Relaxed structures: Pt3Zn3Sn2

A uniaxial stress strained Pt3Zn3Sn2 along [100]. Positive strain is tensile. Indices refer to the conventional cell of the ordered crystal (Pmm2). The atoms and the rest of the lattice relaxed, so that the only stress is the imposed one.

Pt3Zn3Sn2 (Pmm2), -2% uniaxial strain along [100], relaxed in r2SCAN (VASP):
{"group": "Pmm2", "cell": {"a": 4.711, "b": 6.09, "c": 4.643}, "sites": [["Pt", "1b", 0, 0.5, 0.3685], ["Pt", "2h", 0.5, 0.2353, 0.1287], ["Sn", "1a", 0, 0, 0.3436], ["Sn", "1d", 0.5, 0.5, 0.6423], ["Zn", "1c", 0.5, 0, 0.6642], ["Zn", "2g", 0, 0.2731, 0.862]]}

Pt3Zn3Sn2 (Pmm2), -2% uniaxial strain along [100], relaxed in PBEsol (VASP):
{"group": "Pmm2", "cell": {"a": 4.666, "b": 5.975, "c": 4.672}, "sites": [["Pt", "1b", 0, 0.5, 0.3592], ["Pt", "2h", 0.5, 0.2383, 0.1328], ["Sn", "1a", 0, 0, 0.3462], ["Sn", "1d", 0.5, 0.5, 0.6419], ["Zn", "1c", 0.5, 0, 0.6702], ["Zn", "2g", 0, 0.2702, 0.8584]]}

Pt3Zn3Sn2 (Pmm2), -1% uniaxial strain along [100], relaxed in r2SCAN (VASP):
{"group": "Pmm2", "cell": {"a": 4.759, "b": 6.035, "c": 4.641}, "sites": [["Pt", "1b", 0, 0.5, 0.3705], ["Pt", "2h", 0.5, 0.2363, 0.1282], ["Sn", "1a", 0, 0, 0.3442], ["Sn", "1d", 0.5, 0.5, 0.6396], ["Zn", "1c", 0.5, 0, 0.6622], ["Zn", "2g", 0, 0.2739, 0.8635]]}

Pt3Zn3Sn2 (Pmm2), -1% uniaxial strain along [100], relaxed in PBEsol (VASP):
{"group": "Pmm2", "cell": {"a": 4.714, "b": 5.93, "c": 4.666}, "sites": [["Pt", "1b", 0, 0.5, 0.3621], ["Pt", "2h", 0.5, 0.2392, 0.1319], ["Sn", "1a", 0, 0, 0.3464], ["Sn", "1d", 0.5, 0.5, 0.6397], ["Zn", "1c", 0.5, 0, 0.6674], ["Zn", "2g", 0, 0.2711, 0.8603]]}

Pt3Zn3Sn2 (Pmm2), +1% uniaxial strain along [100], relaxed in r2SCAN (VASP):
{"group": "Pmm2", "cell": {"a": 4.856, "b": 5.931, "c": 4.64}, "sites": [["Pt", "1b", 0, 0.5, 0.3753], ["Pt", "2h", 0.5, 0.2385, 0.1265], ["Sn", "1a", 0, 0, 0.346], ["Sn", "1d", 0.5, 0.5, 0.6347], ["Zn", "1c", 0.5, 0, 0.6573], ["Zn", "2g", 0, 0.2745, 0.8669]]}

Pt3Zn3Sn2 (Pmm2), +1% uniaxial strain along [100], relaxed in PBEsol (VASP):
{"group": "Pmm2", "cell": {"a": 4.809, "b": 5.853, "c": 4.649}, "sites": [["Pt", "1b", 0, 0.5, 0.3668], ["Pt", "2h", 0.5, 0.2403, 0.1308], ["Sn", "1a", 0, 0, 0.3471], ["Sn", "1d", 0.5, 0.5, 0.6363], ["Zn", "1c", 0.5, 0, 0.6618], ["Zn", "2g", 0, 0.2722, 0.8632]]}

Pt3Zn3Sn2 (Pmm2), +2% uniaxial strain along [100], relaxed in r2SCAN (VASP):
{"group": "Pmm2", "cell": {"a": 4.904, "b": 5.892, "c": 4.636}, "sites": [["Pt", "1b", 0, 0.5, 0.3779], ["Pt", "2h", 0.5, 0.2391, 0.1254], ["Sn", "1a", 0, 0, 0.3469], ["Sn", "1d", 0.5, 0.5, 0.6324], ["Zn", "1c", 0.5, 0, 0.6543], ["Zn", "2g", 0, 0.2745, 0.8689]]}

Pt3Zn3Sn2 (Pmm2), +2% uniaxial strain along [100], relaxed in PBEsol (VASP):
{"group": "Pmm2", "cell": {"a": 4.856, "b": 5.82, "c": 4.642}, "sites": [["Pt", "1b", 0, 0.5, 0.3692], ["Pt", "2h", 0.5, 0.2408, 0.13], ["Sn", "1a", 0, 0, 0.3476], ["Sn", "1d", 0.5, 0.5, 0.6346], ["Zn", "1c", 0.5, 0, 0.6593], ["Zn", "2g", 0, 0.2721, 0.8647]]}

Pt3Zn3Sn2 (Pmm2), +2% uniaxial strain along [100], other dimensions held, relaxed in r2SCAN (VASP):
{"group": "Pmm2", "cell": {"a": 4.904, "b": 5.979, "c": 4.644}, "sites": [["Pt", "1b", 0, 0.5, 0.3806], ["Pt", "2h", 0.5, 0.2378, 0.1229], ["Sn", "1a", 0, 0, 0.3461], ["Sn", "1d", 0.5, 0.5, 0.6318], ["Zn", "1c", 0.5, 0, 0.6537], ["Zn", "2g", 0, 0.2761, 0.871]]}

Pt3Zn3Sn2 (Pmm2), +2% uniaxial strain along [100], other dimensions held, relaxed in PBEsol (VASP):
{"group": "Pmm2", "cell": {"a": 4.856, "b": 5.891, "c": 4.656}, "sites": [["Pt", "1b", 0, 0.5, 0.3704], ["Pt", "2h", 0.5, 0.24, 0.1285], ["Sn", "1a", 0, 0, 0.3471], ["Sn", "1d", 0.5, 0.5, 0.6338], ["Zn", "1c", 0.5, 0, 0.66], ["Zn", "2g", 0, 0.274, 0.8658]]}
